Relaxed structures: ZrTiSe3Te

Biaxial strain was applied to ZrTiSe3Te in the (100) plane. Positive strain is tensile. Indices refer to the conventional cell of the ordered crystal (Cm). The atoms and the rest of the lattice relaxed, so that the only stress is the imposed one.

ZrTiSe3Te (Cm), -1% biaxial strain in the (100) plane, relaxed in r2SCAN+rVV10 (VASP):
{"group": "Cm", "cell": {"a": 14.174, "b": 3.692, "c": 6.404, "beta": 116.31}, "sites": [["Se", "2a", 0.1191, 0.5, 0.9416], ["Se", "2a", 0.3747, 0, 0.0597], ["Se", "2a", 0.3777, 0.5, 0.5304], ["Te", "2a", 0.1392, 0, 0.4778], ["Ti", "2a", 0.4958, 0, 0.5018], ["Zr", "2a", 0.4935, 0.5, 0.9887]]}

ZrTiSe3Te (Cm), -1% biaxial strain in the (100) plane, relaxed in rev-vdW-DF2 (VASP):
{"group": "Cm", "cell": {"a": 14.063, "b": 3.651, "c": 6.346, "beta": 116.42}, "sites": [["Se", "2a", 0.1233, 0.5, 0.9462], ["Se", "2a", 0.3712, 0, 0.0552], ["Se", "2a", 0.3739, 0.5, 0.5268], ["Te", "2a", 0.1424, 0, 0.4817], ["Ti", "2a", 0.4952, 0, 0.5011], ["Zr", "2a", 0.494, 0.5, 0.9889]]}

ZrTiSe3Te (Cm), -2% biaxial strain in the (100) plane, relaxed in r2SCAN+rVV10 (VASP):
{"group": "Cm", "cell": {"a": 14.218, "b": 3.654, "c": 6.339, "beta": 115.96}, "sites": [["Se", "2a", 0.1197, 0.5, 0.9423], ["Se", "2a", 0.3741, 0, 0.0588], ["Se", "2a", 0.3771, 0.5, 0.5301], ["Te", "2a", 0.1396, 0, 0.4782], ["Ti", "2a", 0.4958, 0, 0.5015], ["Zr", "2a", 0.4936, 0.5, 0.9891]]}

ZrTiSe3Te (Cm), -2% biaxial strain in the (100) plane, relaxed in rev-vdW-DF2 (VASP):
{"group": "Cm", "cell": {"a": 14.108, "b": 3.614, "c": 6.282, "beta": 116.11}, "sites": [["Se", "2a", 0.124, 0.5, 0.947], ["Se", "2a", 0.3705, 0, 0.0542], ["Se", "2a", 0.3733, 0.5, 0.5261], ["Te", "2a", 0.1429, 0, 0.4824], ["Ti", "2a", 0.4953, 0, 0.5011], ["Zr", "2a", 0.494, 0.5, 0.9892]]}

ZrTiSe3Te (Cm), -3% biaxial strain in the (100) plane, relaxed in r2SCAN+rVV10 (VASP):
{"group": "Cm", "cell": {"a": 14.268, "b": 3.617, "c": 6.274, "beta": 115.63}, "sites": [["Se", "2a", 0.1203, 0.5, 0.943], ["Se", "2a", 0.3734, 0, 0.0577], ["Se", "2a", 0.3767, 0.5, 0.5297], ["Te", "2a", 0.1401, 0, 0.4789], ["Ti", "2a", 0.4957, 0, 0.5013], ["Zr", "2a", 0.4938, 0.5, 0.9895]]}

ZrTiSe3Te (Cm), -3% biaxial strain in the (100) plane, relaxed in rev-vdW-DF2 (VASP):
{"group": "Cm", "cell": {"a": 14.158, "b": 3.577, "c": 6.217, "beta": 115.8}, "sites": [["Se", "2a", 0.1246, 0.5, 0.9479], ["Se", "2a", 0.3697, 0, 0.053], ["Se", "2a", 0.3728, 0.5, 0.5254], ["Te", "2a", 0.1434, 0, 0.483], ["Ti", "2a", 0.4954, 0, 0.5012], ["Zr", "2a", 0.494, 0.5, 0.9894]]}

ZrTiSe3Te (Cm), -3% biaxial strain in the (100) plane, other dimensions held, relaxed in r2SCAN+rVV10 (VASP):
{"group": "Cm", "cell": {"a": 14.049, "b": 3.617, "c": 6.274, "beta": 115.99}, "sites": [["Se", "2a", 0.1224, 0.5, 0.9449], ["Se", "2a", 0.3714, 0, 0.0561], ["Se", "2a", 0.3746, 0.5, 0.5278], ["Te", "2a", 0.142, 0, 0.4806], ["Ti", "2a", 0.4957, 0, 0.5012], ["Zr", "2a", 0.4938, 0.5, 0.9893]]}

ZrTiSe3Te (Cm), -3% biaxial strain in the (100) plane, other dimensions held, relaxed in rev-vdW-DF2 (VASP):
{"group": "Cm", "cell": {"a": 13.933, "b": 3.577, "c": 6.217, "beta": 116.05}, "sites": [["Se", "2a", 0.1267, 0.5, 0.9493], ["Se", "2a", 0.3678, 0, 0.0519], ["Se", "2a", 0.3708, 0.5, 0.524], ["Te", "2a", 0.1453, 0, 0.484], ["Ti", "2a", 0.4954, 0, 0.5014], ["Zr", "2a", 0.494, 0.5, 0.9894]]}
